Relaxed structures: Ge4Si

In Ge4Si, a fraction x of the Si atoms was replaced by Sn. Every composition used one cell of 10 atoms with 2 of these sites, and the atoms and the lattice relaxed.

Ge8SnSi (Cm), relaxed in r2SCAN (VASP):
{"group": "Cm", "cell": {"a": 13.465, "b": 4.054, "c": 9.937, "beta": 119.45}, "sites": [["Ge", "2a", 0.0018, 0, 0.3845], ["Ge", "2a", 0.0983, 0.5, 0.777], ["Ge", "2a", 0.1967, 0, 0.419], ["Ge", "2a", 0.2007, 0, 0.1729], ["Ge", "2a", 0.2904, 0.5, 0.8079], ["Ge", "2a", 0.2962, 0.5, 0.5655], ["Ge", "2a", 0.4023, 0, 0.2396], ["Ge", "2a", 0.4985, 0.5, 0.6303], ["Si", "2a", 0.1115, 0.5, 0.0276], ["Sn", "2a", 0.4036, 0, 0.9756]]}

Ge8SnSi (Cm), relaxed in PBEsol (VASP):
{"group": "Cm", "cell": {"a": 13.45, "b": 4.05, "c": 9.926, "beta": 119.44}, "sites": [["Ge", "2a", 0.0019, 0, 0.3846], ["Ge", "2a", 0.0982, 0.5, 0.7771], ["Ge", "2a", 0.1967, 0, 0.4188], ["Ge", "2a", 0.2006, 0, 0.1727], ["Ge", "2a", 0.2903, 0.5, 0.8078], ["Ge", "2a", 0.2961, 0.5, 0.5653], ["Ge", "2a", 0.4024, 0, 0.2397], ["Ge", "2a", 0.4985, 0.5, 0.6305], ["Si", "2a", 0.1115, 0.5, 0.0277], ["Sn", "2a", 0.4038, 0, 0.9758]]}

Ge4Sn (C2/m), relaxed in r2SCAN (VASP):
{"group": "C2/m", "cell": {"a": 13.692, "b": 4.139, "c": 10.16, "beta": 119.29}, "sites": [["Ge", "4i", 0.0041, 0, 0.3808], ["Ge", "4i", 0.0941, 0.5, 0.7574], ["Ge", "4i", 0.2011, 0, 0.4298], ["Ge", "4i", 0.2125, 0, 0.1952], ["Sn", "4i", 0.1104, 0.5, 0.0276]]}

Ge4Sn (C2/m), relaxed in PBEsol (VASP):
{"group": "C2/m", "cell": {"a": 13.669, "b": 4.134, "c": 10.146, "beta": 119.29}, "sites": [["Ge", "4i", 0.0042, 0, 0.3809], ["Ge", "4i", 0.0939, 0.5, 0.7571], ["Ge", "4i", 0.2011, 0, 0.43], ["Ge", "4i", 0.2125, 0, 0.1953], ["Sn", "4i", 0.1104, 0.5, 0.0273]]}
